Cu4C4N4TeSeS2 (Cm)

This crystal was built from CuCNS (R3m) by making a 1 + 1 superlattice of S and Se (11-20) planes, then replacing 50% of the Se by Te in an ordered pattern.

How was it computed?
We optimised the atoms and lattice with plane-wave HSE06 in our DFT code, keeping the symmetry. We then ran G0W0@HSE06 (VASP) on the result.

Computing times, on virtual CPUs of a shared AMD EPYC server
Method | k-points | One run
HSE06 (our DFT code) | 4×4×4 | 2.7 min on 4 CPUs
r2SCAN (our DFT code) | 4×4×4 | 3 min on 1 CPU
r2SCAN+SOC (our DFT code) | 4×4×4 | 2.3 min on 4 CPUs
mTASK (VASP) | 4×4×4 | not given
r2SCANh (VASP) | 2×2×2 | not given
G0W0@HSE06 (VASP) | 2×2×2 | not given
evGW0@r2SCAN (VASP) | 2×2×2 | not given
One run is the wall time to compute the 16-atom cell from scratch, at fixed geometry with those k-points, plus any analysis of its bands, orbitals and charges, which differs between methods.

The G0W0@HSE06 gap is rough, as its basis and k-mesh aren't fully converged. Spin-orbit coupling is left out of the properties listed below, though the crystal holds Te. The formation energy's elemental references include diamond-cubic C and the S8 molecule.

What does the calculation predict?
Property | Method and value
Band gap (eV) | HSE06 gives 2.97, G0W0@HSE06 gives 3.38
Formation energy (eV/atom) | HSE06 gives 0.185
Volume per atom (Å³) | HSE06 gives 20.09
Harmonic-mean electron mass (m_e) | HSE06 gives 0.521

The self-consistent evGW0@r2SCAN in the program VASP gives a band gap of 3.05 eV. rVV10 in the program VASP disagrees on the band gap, giving 1.62 eV. PBEsol in our DFT code disagrees on the band gap, giving 1.71 eV.

What is known of its stability?
At 0 K, the machine-learned potential MACE-MPA-0 finds no imaginary vibration at the zone centre. In HSE06 it is unstable against its elements.

Where are the atoms?
The crystal is monoclinic (Cm). Its primitive cell in POSCAR format:
Cu4C4N4TeSeS2
1.0
6.0463 -0.1016 -4.077
6.0463 -0.1016 4.077
-3.4442 -6.4612 0
C N Te Se S Cu
4 4 1 1 2 4
Direct
0.1788 0.1788 0.8265
0.6895 0.6895 0.8267
0.6896 0.1798 0.3038
0.1798 0.6896 0.3038
0.1135 0.1135 0.902
0.6279 0.6279 0.9094
0.6225 0.1007 0.3644
0.1007 0.6225 0.3644
0.2985 0.2985 0.7021
0.7935 0.7935 0.7091
0.7872 0.2866 0.2098
0.2866 0.7872 0.2098
0.0023 0.0023 0.0231
0.5126 0.5126 0.026
0.5019 0.9842 0.4749
0.9842 0.5019 0.4749